Mn4Hg3Pd (Im-3m)

Mn4Hg3Pd was derived from MnZn (Pm-3m) by replacing 25% of the Zn by Pd in an ordered pattern, then replacing Zn by Hg.

LDA: plane-wave DFT (GPAW), gave the structure
MACE-MPA-0: machine-learned potential, relaxed for itself
r2SCAN: meta-GGA DFT (VASP), at the LDA geometry

Computing times, on virtual CPUs of a shared server
Method | k-points | One run
LDA (GPAW) | 5×5×5 | 5.1 min on 8 CPUs
r2SCAN (VASP) | 5×5×5 | not given
MACE-MPA-0 | n/a | under 1 s on 1 CPU
One run is the wall time to compute the 16-atom cell from scratch, at fixed geometry with those k-points, plus any analysis of its bands, orbitals and charges, which differs between methods.

A machine-learned potential finds that this structure, once disturbed, distorts and gains at least 9 meV per atom. The density of states is a broadened average over interpolated bands, and can be 20% or more from the value at the Fermi level itself. The formation energy's elemental references include antiferromagnetic fcc Mn. Bulk Mn4Hg3Pd was computed with one antiparallel order, which can lower its symmetry. At its relaxed geometry under LDA, the parallel order ends about 140 meV per magnetic atom higher, and no other order was tried. A review of the runs doubts the density of states, as the average over energy may be far from the value at the Fermi level itself, and can even change the other way.

The crystal is cubic (Im-3m). Its 16-atom cell in POSCAR format:
Mn4Hg3Pd
1.0
0 6.2634 0
0 0 6.2634
6.2634 0 0
Mn Pd Hg
8 2 6
Direct
0 0 0
0 0 0.5
0 0.5 0
0.5 0 0
0.5 0.5 0.5
0.5 0.5 0
0.5 0 0.5
0 0.5 0.5
0.25 0.25 0.25
0.75 0.75 0.75
0.25 0.25 0.75
0.75 0.25 0.75
0.25 0.75 0.75
0.75 0.75 0.25
0.25 0.75 0.25
0.75 0.25 0.25

At 0 K, MACE-MPA-0 finds a vibration that is very soft or unstable. In LDA it is unstable against its elements.

Method | Formation energy (eV/atom) | Volume per atom (Å³) | Bulk modulus (GPa) | Density of states within 0.4 eV of E_F (states/eV per atom)
LDA | 0.375 | 15.36 | n/a | 0.70
MACE-MPA-0 | 0.181 | 17.37 | 97 | n/a
r2SCAN | n/a | n/a | n/a | 0.51

It has no band gap in LDA, and the states at the Fermi level are mainly Mn d.